BaIrGa2 (R-3m)

The starting structure is a calculated one from the Alexandria database (agm001952243).

Method
We optimised the atoms and lattice with plane-wave r2SCAN in our DFT code, keeping the symmetry. For comparison we relaxed it with PBEsol (our DFT code).

Computing times, on virtual CPUs of a shared AMD EPYC server
Method | k-points | One run
r2SCAN (our DFT code) | 10×10×10 | 36 s on 1 CPU
PBEsol (our DFT code) | 10×10×10 | 27 s on 1 CPU
revTPSS (VASP) | 10×10×10 | not given
HSE06 (our DFT code) | 8×8×8 | 53 s on 4 CPUs
HSE12s (our DFT code) | 8×8×8 | 48 s on 4 CPUs
One run is the wall time to compute the 4-atom cell from scratch, at fixed geometry with those k-points, plus any analysis of its bands, orbitals and charges, which differs between methods.

The plasma energy is the unscreened one, from the bands' slopes on the Fermi surface, which was sampled on a fine grid of its own, and not on the k-mesh. It is not the plasmon's energy, which is shifted by transitions between bands. Among metals that have been measured, Drude fits to optical data mostly come within 10% of such values for simple and noble metals. They are up to about 40% lower for transition metals and their compounds, and lower still for strongly correlated ones. The mean over directions is a root mean square, and can be far from the value in any one direction: here the values in the basal plane and along c differ by a factor of up to 2.7. Spin-orbit coupling can matter with Ir: in tests on metals with 5d elements, it lowered the plasma energy by 5% typically and 17% at most. The resistivity is only the part that phonons cause in a perfect, ordered crystal, by the Boltzmann equation with harmonic phonons and no thermal expansion. In tests, half of 74 compounds measured 1.1 to 2 times r2SCAN's value, or 1.2 to 2.1 times PBEsol's, in part from their defects. A quarter measured more, carbides often several times as much, and a few about a third less than was computed. Spin-orbit coupling is left out, and can matter with Ir: in tests with Ta, W, Re, Ir and Pt, leaving it out put the resistivity 4 to 36% low. The mean over directions is the inverse of the mean conductivity, and is near a polycrystal's value.

Structure
{"space_group": "R-3m (No. 166, hexagonal axes)", "abc_angstrom": [4.301, 4.301, 17.764], "angles": [90, 90, 120], "sites": [["Ga", "6c", 0, 0, 0.1989], ["Ba", "3a", 0, 0, 0], ["Ir", "3b", 0, 0, 0.5]]}

Stability
At 0 K, r2SCAN finds no imaginary vibration in a supercell of 256 atoms.

Properties
Property | r2SCAN | PBEsol
Formation energy (eV/atom) | −0.579 | −0.490
Volume per atom (Å³) | 23.71 | 23.00
Resistivity from phonons at 300 K (mean over directions), in μΩ cm | 36.9 | 35.6
Drude plasma energy (mean over directions), in eV | 4.98 | 5.12

It has no band gap in r2SCAN. It has none in HSE06 or HSE12s either.